Magnetic moments of TmFePd3C (Pnma)

The starting structure is that of SrPd4B (Pnma), with Sr replaced by Tm, the Pd on one of its sites replaced by Fe, and B replaced by C.

VASP relaxed the atoms and the lattice in PBE, with PBE PAW potentials (C, Fe_pv, Pd, Tm_3), a 520 eV cutoff, Gaussian smearing of 0.1 eV and 5×5×2 k-points along the computed cell's own vectors. The spins are collinear and spin–orbit coupling is left out, so no moment has an orbital part. An atom's moment is the part within a sphere round it, so the atoms' moments needn't add up to the cell's. In a test, such moments on V to Ni lay typically 0.2 to 0.4 μB from measured ordered moments. In a test, a search of spin orders like the one below ended with antiparallel spins for three in four known antiferromagnets, and with parallel ones for seven in eight ferromagnets.

Computing times, on virtual CPUs of a shared server
Method | k-points | Work | Runs | Total CPU time
PBE (VASP) | 5×5×2 | 1 cell of 24 atoms, relaxed | 4 | 4.3 h
A total includes any relaxation, mostly from another method's geometry, and further runs for band edges, spin states, other properties or references, whose cells and meshes can differ.

The 4f electrons of Tm are frozen in the core, as in Tm³⁺, so no computed moment includes theirs. By Hund's rules the free ion has 7 μB, from spin and orbit together, and a crystal's field can lower that. The PBE formation energy is against the pure elements, each relaxed by the same method, and has no fitted corrections. In a test on known compounds, such values lay typically 0.05 eV per atom from measured enthalpies, and over 0.18 in one case of ten. It doesn't show whether the crystal is stable against other compounds.

Net spin moment of the 24-atom cell, without the 4f electrons of Tm: PBE gives 6.75 μB
Formation energy: PBE gives −0.153 eV/atom
Volume: PBE gives 15.03 Å³ per atom

In PBE the state given has parallel spins, and no gap or one of under 0.1 eV. Its spins started with sizes of 3 μB on Fe. The crystal was first relaxed from a start with parallel spins, and two other patterns of signs were then tried at that geometry. The first state is the one given. The nearest other had antiparallel spins that cancel, and lay 14 meV per atom of Fe above it. An order that wasn't tried may lie lower. The relaxation kept the symmetry of the atoms and their starting spins. Any distortions of under 0.02 Å were then averaged out.

The crystal is orthorhombic, Pnma (No. 62), with a = 5.796 Å, b = 5.311 Å, c = 11.716 Å. These and the sites are of the conventional cell, and the computed one has 24 atoms.

Element | Site | Position | Spin moment in PBE, without the 4f electrons of Tm (μB)
C | 4c | 0.1311, 1/4, 0.9416 | −0.07
Fe | 4c | 0.0587, 3/4, 0.4420 | 1.90
Pd | 4c | 0.1198, 1/4, 0.7622 | −0.01
Pd | 8d | 0.1661, 0.0020, 0.0866 | −0.02
Tm | 4c | 0.1748, 1/4, 0.3389 | −0.07